Relaxed structures: Ni3CuSn3

In Ni3CuSn3, every Cu atom was replaced by Pd or Ag. Each began in the structure of Ni3CuSn3, and the atoms and the lattice relaxed within its symmetry.

Ni3CuSn3 (Cm), relaxed in r2SCAN:
{"group": "Cm", "cell": {"a": 12.096, "b": 4.071, "c": 4.937, "beta": 110.13}, "sites": [["Cu", "2a", 0.0814, 0.5, 0.3398], ["Ni", "2a", 0.008, 0, 0.0451], ["Ni", "2a", 0.2199, 0, 0.3102], ["Ni", "2a", 0.2873, 0.5, 0.6567], ["Sn", "2a", 0.1452, 0, 0.7345], ["Sn", "2a", 0.3252, 0.5, 0.1834], ["Sn", "2a", 0.433, 0, 0.7303]]}

Ni3CuSn3 (Cm), relaxed in PBEsol:
{"group": "Cm", "cell": {"a": 12.004, "b": 4.036, "c": 4.937, "beta": 109.97}, "sites": [["Cu", "2a", 0.0797, 0.5, 0.3394], ["Ni", "2a", 0.0081, 0, 0.043], ["Ni", "2a", 0.219, 0, 0.3111], ["Ni", "2a", 0.2866, 0.5, 0.6563], ["Sn", "2a", 0.1462, 0, 0.7377], ["Sn", "2a", 0.3267, 0.5, 0.1853], ["Sn", "2a", 0.4337, 0, 0.7272]]}

Ni3CuSn3 (Cm), relaxed in r2SCAN+rVV10:
{"group": "Cm", "cell": {"a": 12.029, "b": 4.048, "c": 4.925, "beta": 110.12}, "sites": [["Cu", "2a", 0.0801, 0.5, 0.3409], ["Ni", "2a", 0.0081, 0, 0.045], ["Ni", "2a", 0.2198, 0, 0.3102], ["Ni", "2a", 0.2869, 0.5, 0.6564], ["Sn", "2a", 0.1457, 0, 0.7357], ["Sn", "2a", 0.3256, 0.5, 0.1837], ["Sn", "2a", 0.4337, 0, 0.7281]]}

Ni3CuSn3 (Cm), relaxed in HSE06:
{"group": "Cm", "cell": {"a": 12.188, "b": 4.128, "c": 4.875, "beta": 110.55}, "sites": [["Cu", "2a", 0.0863, 0.5, 0.3247], ["Ni", "2a", 0.0077, 0, 0.0432], ["Ni", "2a", 0.224, 0, 0.3086], ["Ni", "2a", 0.2877, 0.5, 0.6631], ["Sn", "2a", 0.1415, 0, 0.7244], ["Sn", "2a", 0.327, 0.5, 0.1912], ["Sn", "2a", 0.4258, 0, 0.7448]]}

Ni3CuSn3 (Cm), relaxed in HSE12s:
{"group": "Cm", "cell": {"a": 12.153, "b": 4.129, "c": 4.862, "beta": 110.38}, "sites": [["Cu", "2a", 0.0863, 0.5, 0.3213], ["Ni", "2a", 0.0072, 0, 0.0398], ["Ni", "2a", 0.225, 0, 0.3092], ["Ni", "2a", 0.2873, 0.5, 0.6655], ["Sn", "2a", 0.1421, 0, 0.7253], ["Sn", "2a", 0.3276, 0.5, 0.1937], ["Sn", "2a", 0.4245, 0, 0.7451]]}

Ni3PdSn3 (Cm), relaxed in r2SCAN:
{"group": "Cm", "cell": {"a": 12.003, "b": 4.077, "c": 5.036, "beta": 109.79}, "sites": [["Ni", "2a", 0.0071, 0, 0.0274], ["Ni", "2a", 0.2202, 0, 0.307], ["Ni", "2a", 0.29, 0.5, 0.6548], ["Pd", "2a", 0.0665, 0.5, 0.3617], ["Sn", "2a", 0.1526, 0, 0.7449], ["Sn", "2a", 0.3278, 0.5, 0.1832], ["Sn", "2a", 0.4358, 0, 0.721]]}

Ni3PdSn3 (Cm), relaxed in r2SCAN+rVV10:
{"group": "Cm", "cell": {"a": 11.917, "b": 4.06, "c": 5.031, "beta": 110.01}, "sites": [["Ni", "2a", 0.0077, 0, 0.0266], ["Ni", "2a", 0.2207, 0, 0.3074], ["Ni", "2a", 0.2891, 0.5, 0.6544], ["Pd", "2a", 0.0646, 0.5, 0.3602], ["Sn", "2a", 0.1528, 0, 0.7448], ["Sn", "2a", 0.329, 0.5, 0.1845], ["Sn", "2a", 0.436, 0, 0.7221]]}

Ni3PdSn3 (Cm), relaxed in HSE06:
{"group": "Cm", "cell": {"a": 11.873, "b": 4.11, "c": 5.036, "beta": 110.49}, "sites": [["Ni", "2a", 0.0095, 0, 0.0242], ["Ni", "2a", 0.2259, 0, 0.3057], ["Ni", "2a", 0.2889, 0.5, 0.6544], ["Pd", "2a", 0.0586, 0.5, 0.3621], ["Sn", "2a", 0.1514, 0, 0.7354], ["Sn", "2a", 0.3308, 0.5, 0.1859], ["Sn", "2a", 0.435, 0, 0.7323]]}

Ni3PdSn3 (Cm), relaxed in HSE12s:
{"group": "Cm", "cell": {"a": 11.838, "b": 4.113, "c": 5.017, "beta": 110.56}, "sites": [["Ni", "2a", 0.0099, 0, 0.0233], ["Ni", "2a", 0.2278, 0, 0.305], ["Ni", "2a", 0.2888, 0.5, 0.6548], ["Pd", "2a", 0.0564, 0.5, 0.3628], ["Sn", "2a", 0.1514, 0, 0.7331], ["Sn", "2a", 0.3314, 0.5, 0.1863], ["Sn", "2a", 0.4344, 0, 0.7347]]}

Ni3AgSn3 (Cm), relaxed in r2SCAN:
{"group": "Cm", "cell": {"a": 12.129, "b": 4.109, "c": 5.063, "beta": 107.79}, "sites": [["Ag", "2a", 0.0722, 0.5, 0.3387], ["Ni", "2a", 0.0023, 0, 0.0083], ["Ni", "2a", 0.2204, 0, 0.3197], ["Ni", "2a", 0.2892, 0.5, 0.662], ["Sn", "2a", 0.1595, 0, 0.7695], ["Sn", "2a", 0.3273, 0.5, 0.1863], ["Sn", "2a", 0.4291, 0, 0.7156]]}

Ni3AgSn3 (Cm), relaxed in r2SCAN+rVV10:
{"group": "Cm", "cell": {"a": 12.056, "b": 4.089, "c": 5.05, "beta": 107.95}, "sites": [["Ag", "2a", 0.0714, 0.5, 0.339], ["Ni", "2a", 0.0028, 0, 0.0095], ["Ni", "2a", 0.2202, 0, 0.319], ["Ni", "2a", 0.2889, 0.5, 0.6617], ["Sn", "2a", 0.1593, 0, 0.7685], ["Sn", "2a", 0.3276, 0.5, 0.1867], ["Sn", "2a", 0.4297, 0, 0.7155]]}

Ni3AgSn3 (Cm), relaxed in HSE06:
{"group": "Cm", "cell": {"a": 12.201, "b": 4.128, "c": 5.007, "beta": 107.58}, "sites": [["Ag", "2a", 0.0739, 0.5, 0.3378], ["Ni", "2a", 0.0014, 0, 0.0058], ["Ni", "2a", 0.2224, 0, 0.319], ["Ni", "2a", 0.2906, 0.5, 0.6639], ["Sn", "2a", 0.1582, 0, 0.7669], ["Sn", "2a", 0.3271, 0.5, 0.187], ["Sn", "2a", 0.4262, 0, 0.7196]]}

Ni3AgSn3 (Cm), relaxed in HSE12s:
{"group": "Cm", "cell": {"a": 12.184, "b": 4.127, "c": 4.991, "beta": 107.43}, "sites": [["Ag", "2a", 0.0742, 0.5, 0.336], ["Ni", "2a", 0.001, 0, 0.0039], ["Ni", "2a", 0.2238, 0, 0.32], ["Ni", "2a", 0.2904, 0.5, 0.6651], ["Sn", "2a", 0.1584, 0, 0.7675], ["Sn", "2a", 0.3271, 0.5, 0.1876], ["Sn", "2a", 0.425, 0, 0.72]]}

Ni3AgSn3 (Cm), held on the lattice of Ni3CuSn3, relaxed in r2SCAN:
{"group": "Cm", "cell": {"a": 12.097, "b": 4.071, "c": 4.937, "beta": 110.14}, "sites": [["Ag", "2a", 0.0695, 0.5, 0.3441], ["Ni", "2a", 0.0042, 0, 0.0143], ["Ni", "2a", 0.2209, 0, 0.316], ["Ni", "2a", 0.2893, 0.5, 0.6596], ["Sn", "2a", 0.157, 0, 0.762], ["Sn", "2a", 0.3291, 0.5, 0.1881], ["Sn", "2a", 0.4301, 0, 0.716]]}

Ni3AgSn3 (Cm), held on the lattice of Ni3CuSn3, relaxed in PBEsol:
{"group": "Cm", "cell": {"a": 12.003, "b": 4.037, "c": 4.937, "beta": 109.98}, "sites": [["Ag", "2a", 0.0687, 0.5, 0.3439], ["Ni", "2a", 0.0048, 0, 0.015], ["Ni", "2a", 0.2199, 0, 0.3152], ["Ni", "2a", 0.2888, 0.5, 0.659], ["Sn", "2a", 0.1566, 0, 0.7613], ["Sn", "2a", 0.3305, 0.5, 0.1894], ["Sn", "2a", 0.4307, 0, 0.7162]]}

Ni3AgSn3 (Cm), held on the lattice of Ni3CuSn3, relaxed in r2SCAN+rVV10:
{"group": "Cm", "cell": {"a": 12.029, "b": 4.048, "c": 4.925, "beta": 110.12}, "sites": [["Ag", "2a", 0.0689, 0.5, 0.3441], ["Ni", "2a", 0.0044, 0, 0.0146], ["Ni", "2a", 0.2207, 0, 0.3157], ["Ni", "2a", 0.2889, 0.5, 0.6595], ["Sn", "2a", 0.157, 0, 0.7621], ["Sn", "2a", 0.3296, 0.5, 0.1885], ["Sn", "2a", 0.4304, 0, 0.7155]]}

Ni3AgSn3 (Cm), held on the lattice of Ni3CuSn3, relaxed in HSE06:
{"group": "Cm", "cell": {"a": 12.173, "b": 4.127, "c": 4.878, "beta": 110.51}, "sites": [["Ag", "2a", 0.071, 0.5, 0.3427], ["Ni", "2a", 0.0039, 0, 0.0128], ["Ni", "2a", 0.223, 0, 0.3143], ["Ni", "2a", 0.2906, 0.5, 0.6615], ["Sn", "2a", 0.1552, 0, 0.756], ["Sn", "2a", 0.3292, 0.5, 0.1902], ["Sn", "2a", 0.4271, 0, 0.7224]]}

Ni3AgSn3 (Cm), held on the lattice of Ni3CuSn3, relaxed in HSE12s:
{"group": "Cm", "cell": {"a": 12.149, "b": 4.129, "c": 4.862, "beta": 110.39}, "sites": [["Ag", "2a", 0.0711, 0.5, 0.3409], ["Ni", "2a", 0.0036, 0, 0.0108], ["Ni", "2a", 0.224, 0, 0.3146], ["Ni", "2a", 0.2905, 0.5, 0.6631], ["Sn", "2a", 0.1555, 0, 0.7561], ["Sn", "2a", 0.3293, 0.5, 0.1915], ["Sn", "2a", 0.426, 0, 0.7231]]}
